Orthorhombic MgZn2CdO4 from first principles

MgZn2CdO4 was derived from MgCd3O4 (Pmmm) by replacing 66.7% of the Cd by Zn in an ordered pattern.

How was it computed?
VASP relaxed the cell in PBEsol, with PBE PAW potentials (O, Mg, Zn, Cd), a 520 eV cutoff, Gaussian smearing of 0.1 eV. That geometry also served for the hybrid HSE06 (VASP). A copy was also relaxed with the machine-learned potential SevenNet-0.

Computing times, on virtual CPUs of a shared Intel Xeon server
Method | k-points | One run
PBEsol (VASP) | 12×8×6 | not given
r2SCAN (GPAW) | 12×8×6 | 5.6 min on 8 CPUs
MS-B86bl (VASP) | 12×8×6 | not given
HSE06 (VASP) | 12×8×6 | not given
HSE03 (VASP) | 7×5×3 | not given
RPA@r2SCAN (VASP) | n/a | not given
SevenNet-0 | n/a | under 1 s on 1 CPU
One run is the wall time to compute the 8-atom cell from scratch, at fixed geometry with those k-points, plus any analysis of its bands, orbitals and charges, which differs between methods. HSE06 (VASP) takes its exact exchange from every second k-point along each axis. The RPA's time for a cell covers about twenty starts of its program, on the primitive cell and several k-meshes, which count as one run.

A machine-learned potential finds that this structure, once disturbed, distorts and gains at least 11 meV per atom.

What does the calculation predict?
Property | Method and value
Band gap (eV) | PBEsol gives 0.62, HSE06 gives 2.26
Formation energy (eV/atom) | PBEsol gives −1.614, SevenNet-0 gives −1.572
Volume per atom (Å³) | PBEsol gives 10.54, SevenNet-0 gives 10.97
Bulk modulus (GPa) | PBEsol gives 167, SevenNet-0 gives 166
Harmonic-mean electron mass (m_e) | PBEsol gives 0.177
Harmonic-mean hole mass (m_e) | PBEsol gives 1.81

In PBEsol the gap is indirect; the valence edge is mainly O p; the conduction edge is mainly Zn s and O s.

What is known of its stability?
At 0 K, PBEsol finds it unstable, with imaginary vibration at the zone centre (down to 131i cm⁻¹). The RPA's numerical error is about 5 meV per atom in a crystal with a clear gap and 15 in one without, or at times three times that, so it doesn't resolve smaller differences. In RPA@r2SCAN (VASP), at the PBEsol geometry and so with some strain energy, this crystal's formation energy from the elements is −1.853 eV/atom.

Where are the atoms?
data_MgZn2CdO4
_symmetry_space_group_name_H-M 'Pmmm'
_symmetry_Int_Tables_number 47
_cell_length_a 3.073
_cell_length_b 4.391
_cell_length_c 6.248
_cell_angle_alpha 90
_cell_angle_beta 90
_cell_angle_gamma 90
loop_
_atom_site_label
_atom_site_fract_x
_atom_site_fract_y
_atom_site_fract_z
O1 0 0.5 0
O2 0 0.5 0.5
O3 0.5 0 0.2226
Mg1 0 0 0
Cd1 0 0 0.5
Zn1 0.5 0.5 0.24

Mg has 6 O at 2.07 to 2.20 Å; Zn has 6 O at 2.15 to 2.24 Å; Cd has 6 O at 2.20 to 2.32 Å.